Relaxed structures: InGaSn2

In InGaSn2, one Ga atom in 8 was replaced by Zn or Cd. All runs used one cell of 32 atoms, in which the atoms and the lattice relaxed.

InGaSn2 (P4/mmm), relaxed in r2SCAN (our DFT code) (doubtful: the k-mesh, or the interpolation on it, may be too coarse):
{"group": "P4/mmm", "cell": {"a": 3.59, "c": 7.751}, "sites": [["Ga", "1b", 0, 0, 0.5], ["In", "1a", 0, 0, 0], ["Sn", "2h", 0.5, 0.5, 0.2853]]}

InGaSn2 (P4/mmm), relaxed in PBEsol (our DFT code) (doubtful: the k-mesh, or the interpolation on it, may be too coarse):
{"group": "P4/mmm", "cell": {"a": 3.574, "c": 7.572}, "sites": [["Ga", "1b", 0, 0, 0.5], ["In", "1a", 0, 0, 0], ["Sn", "2h", 0.5, 0.5, 0.2789]]}

InGaSn2 (P4/mmm), relaxed in r2SCAN+D3(BJ)-ATM (our DFT code) (doubtful: the k-mesh, or the interpolation on it, may be too coarse):
{"group": "P4/mmm", "cell": {"a": 3.57, "c": 7.696}, "sites": [["Ga", "1b", 0, 0, 0.5], ["In", "1a", 0, 0, 0], ["Sn", "2h", 0.5, 0.5, 0.284]]}

InGaSn2 (P4/mmm), relaxed in HSE06 (our DFT code) (doubtful: the k-mesh, or the interpolation on it, may be too coarse):
{"group": "P4/mmm", "cell": {"a": 3.61, "c": 7.699}, "sites": [["Ga", "1b", 0, 0, 0.5], ["In", "1a", 0, 0, 0], ["Sn", "2h", 0.5, 0.5, 0.2827]]}

InGaSn2 (P4/mmm), relaxed in HSEsol (our DFT code) (doubtful: the k-mesh, or the interpolation on it, may be too coarse):
{"group": "P4/mmm", "cell": {"a": 3.565, "c": 7.594}, "sites": [["Ga", "1b", 0, 0, 0.5], ["In", "1a", 0, 0, 0], ["Sn", "2h", 0.5, 0.5, 0.2811]]}

InGaSn2 (P4/mmm), relaxed in LDA (CP2K) (doubtful: the k-mesh, or the interpolation on it, may be too coarse):
{"group": "P4/mmm", "cell": {"a": 3.55, "c": 7.517}, "sites": [["Ga", "1b", 0, 0, 0.5], ["In", "1a", 0, 0, 0], ["Sn", "2h", 0.5, 0.5, 0.2791]]}

Zn substituting for Ga in InGaSn2 (P4/mmm), 1 in 8, relaxed in r2SCAN (our DFT code) (doubtful: the cells may differ in a second way, such as a distortion that only some of them made, so their differences needn't come from the stated change):
{"group": "I4/mmm", "cell": {"a": 9.22, "c": 18.736}, "sites": [["Ga", "2b", 0, 0, 0.5], ["Ga", "4c", 0, 0.5, 0], ["Ga", "8h", 0.2238, 0.2238, 0.5], ["In", "4d", 0, 0.5, 0.25], ["In", "4e", 0, 0, 0.2353], ["In", "8f", 0.25, 0.25, 0.25], ["Sn", "16n", 0, 0.2491, 0.1008], ["Sn", "16n", 0, 0.2526, 0.376], ["Zn", "2a", 0, 0, 0]]}

Zn substituting for Ga in InGaSn2 (P4/mmm), 1 in 8, relaxed in PBEsol (our DFT code) (doubtful: the cells may differ in a second way, such as a distortion that only some of them made, so their differences needn't come from the stated change):
{"group": "I4/mmm", "cell": {"a": 9.158, "c": 18.429}, "sites": [["Ga", "2b", 0, 0, 0.5], ["Ga", "4c", 0, 0.5, 0], ["Ga", "8h", 0.2435, 0.2435, 0.5], ["In", "4d", 0, 0.5, 0.25], ["In", "4e", 0, 0, 0.2468], ["In", "8f", 0.25, 0.25, 0.25], ["Sn", "16n", 0, 0.2476, 0.1109], ["Sn", "16n", 0, 0.2503, 0.3826], ["Zn", "2a", 0, 0, 0]]}

Zn substituting for Ga in InGaSn2 (P4/mmm), 1 in 8, relaxed in r2SCAN+D3(BJ)-ATM (our DFT code) (doubtful: the cells may differ in a second way, such as a distortion that only some of them made, so their differences needn't come from the stated change):
{"group": "I4/mmm", "cell": {"a": 9.176, "c": 18.569}, "sites": [["Ga", "2b", 0, 0, 0.5], ["Ga", "4c", 0, 0.5, 0], ["Ga", "8h", 0.2272, 0.2272, 0.5], ["In", "4d", 0, 0.5, 0.25], ["In", "4e", 0, 0, 0.2371], ["In", "8f", 0.25, 0.25, 0.25], ["Sn", "16n", 0, 0.2487, 0.1025], ["Sn", "16n", 0, 0.2522, 0.377], ["Zn", "2a", 0, 0, 0]]}

Zn substituting for Ga in InGaSn2 (P4/mmm), 1 in 8, relaxed in HSE06 (our DFT code) (doubtful: the cells may differ in a second way, such as a distortion that only some of them made, so their differences needn't come from the stated change):
{"group": "I4/mmm", "cell": {"a": 9.216, "c": 18.836}, "sites": [["Ga", "2b", 0, 0, 0.5], ["Ga", "4c", 0, 0.5, 0], ["Ga", "8h", 0.2387, 0.2387, 0.5], ["In", "4d", 0, 0.5, 0.25], ["In", "4e", 0, 0, 0.2429], ["In", "8f", 0.25, 0.25, 0.25], ["Sn", "16n", 0, 0.2484, 0.109], ["Sn", "16n", 0, 0.2506, 0.3798], ["Zn", "2a", 0, 0, 0]]}

Zn substituting for Ga in InGaSn2 (P4/mmm), 1 in 8, relaxed in LDA (CP2K) (doubtful: the cells may differ in a second way, such as a distortion that only some of them made, so their differences needn't come from the stated change):
{"group": "I4/mmm", "cell": {"a": 9.036, "c": 18.545}, "sites": [["Ga", "2b", 0, 0, 0.5], ["Ga", "4c", 0, 0.5, 0], ["Ga", "8h", 0.2304, 0.2304, 0.5], ["In", "4d", 0, 0.5, 0.25], ["In", "4e", 0, 0, 0.2384], ["In", "8f", 0.25, 0.25, 0.25], ["Sn", "16n", 0, 0.2483, 0.1054], ["Sn", "16n", 0, 0.2512, 0.3769], ["Zn", "2a", 0, 0, 0]]}

Cd substituting for Ga in InGaSn2 (P4/mmm), 1 in 8, relaxed in r2SCAN (our DFT code) (doubtful: the cells may differ in a second way, such as a distortion that only some of them made, so their differences needn't come from the stated change):
{"group": "I4/mmm", "cell": {"a": 9.214, "c": 18.93}, "sites": [["Cd", "2a", 0, 0, 0], ["Ga", "2b", 0, 0, 0.5], ["Ga", "4c", 0, 0.5, 0], ["Ga", "8h", 0.2347, 0.2347, 0], ["In", "4d", 0, 0.5, 0.25], ["In", "4e", 0, 0, 0.2638], ["In", "8f", 0.25, 0.25, 0.25], ["Sn", "16n", 0, 0.253, 0.3951], ["Sn", "16n", 0, 0.2538, 0.124]]}

Cd substituting for Ga in InGaSn2 (P4/mmm), 1 in 8, relaxed in PBEsol (our DFT code) (doubtful: the cells may differ in a second way, such as a distortion that only some of them made, so their differences needn't come from the stated change):
{"group": "I4/mmm", "cell": {"a": 9.165, "c": 18.574}, "sites": [["Cd", "2a", 0, 0, 0], ["Ga", "2b", 0, 0, 0.5], ["Ga", "4c", 0, 0.5, 0], ["Ga", "8h", 0.2472, 0.2472, 0], ["In", "4d", 0, 0.5, 0.25], ["In", "4e", 0, 0, 0.2536], ["In", "8f", 0.25, 0.25, 0.25], ["Sn", "16n", 0, 0.25, 0.3873], ["Sn", "16n", 0, 0.2522, 0.1188]]}

Cd substituting for Ga in InGaSn2 (P4/mmm), 1 in 8, relaxed in r2SCAN+D3(BJ)-ATM (our DFT code) (doubtful: the cells may differ in a second way, such as a distortion that only some of them made, so their differences needn't come from the stated change):
{"group": "I4/mmm", "cell": {"a": 9.173, "c": 18.754}, "sites": [["Cd", "2a", 0, 0, 0], ["Ga", "2b", 0, 0, 0.5], ["Ga", "4c", 0, 0.5, 0], ["Ga", "8h", 0.2361, 0.2361, 0], ["In", "4d", 0, 0.5, 0.25], ["In", "4e", 0, 0, 0.2623], ["In", "8f", 0.25, 0.25, 0.25], ["Sn", "16n", 0, 0.2524, 0.3941], ["Sn", "16n", 0, 0.2534, 0.1233]]}

Cd substituting for Ga in InGaSn2 (P4/mmm), 1 in 8, relaxed in HSE06 (our DFT code) (doubtful: the cells may differ in a second way, such as a distortion that only some of them made, so their differences needn't come from the stated change):
{"group": "I4/mmm", "cell": {"a": 9.217, "c": 18.996}, "sites": [["Cd", "2a", 0, 0, 0], ["Ga", "2b", 0, 0, 0.5], ["Ga", "4c", 0, 0.5, 0], ["Ga", "8h", 0.2442, 0.2442, 0], ["In", "4d", 0, 0.5, 0.25], ["In", "4e", 0, 0, 0.2562], ["In", "8f", 0.25, 0.25, 0.25], ["Sn", "16n", 0, 0.2518, 0.3887], ["Sn", "16n", 0, 0.2535, 0.1207]]}

Cd substituting for Ga in InGaSn2 (P4/mmm), 1 in 8, relaxed in HSEsol (our DFT code) (doubtful: the cells may differ in a second way, such as a distortion that only some of them made, so their differences needn't come from the stated change):
{"group": "I4/mmm", "cell": {"a": 9.105, "c": 18.743}, "sites": [["Cd", "2a", 0, 0, 0], ["Ga", "2b", 0, 0, 0.5], ["Ga", "4c", 0, 0.5, 0], ["Ga", "8h", 0.2428, 0.2428, 0], ["In", "4d", 0, 0.5, 0.25], ["In", "4e", 0, 0, 0.257], ["In", "8f", 0.25, 0.25, 0.25], ["Sn", "16n", 0, 0.2518, 0.3892], ["Sn", "16n", 0, 0.2532, 0.1211]]}

Cd substituting for Ga in InGaSn2 (P4/mmm), 1 in 8, relaxed in LDA (CP2K) (doubtful: the cells may differ in a second way, such as a distortion that only some of them made, so their differences needn't come from the stated change):
{"group": "I4/mmm", "cell": {"a": 9.043, "c": 18.671}, "sites": [["Cd", "2a", 0, 0, 0], ["Ga", "2b", 0, 0, 0.5], ["Ga", "4c", 0, 0.5, 0], ["Ga", "8h", 0.2371, 0.2371, 0], ["In", "4d", 0, 0.5, 0.25], ["In", "4e", 0, 0, 0.26], ["In", "8f", 0.25, 0.25, 0.25], ["Sn", "16n", 0, 0.2519, 0.3913], ["Sn", "16n", 0, 0.2529, 0.123]]}
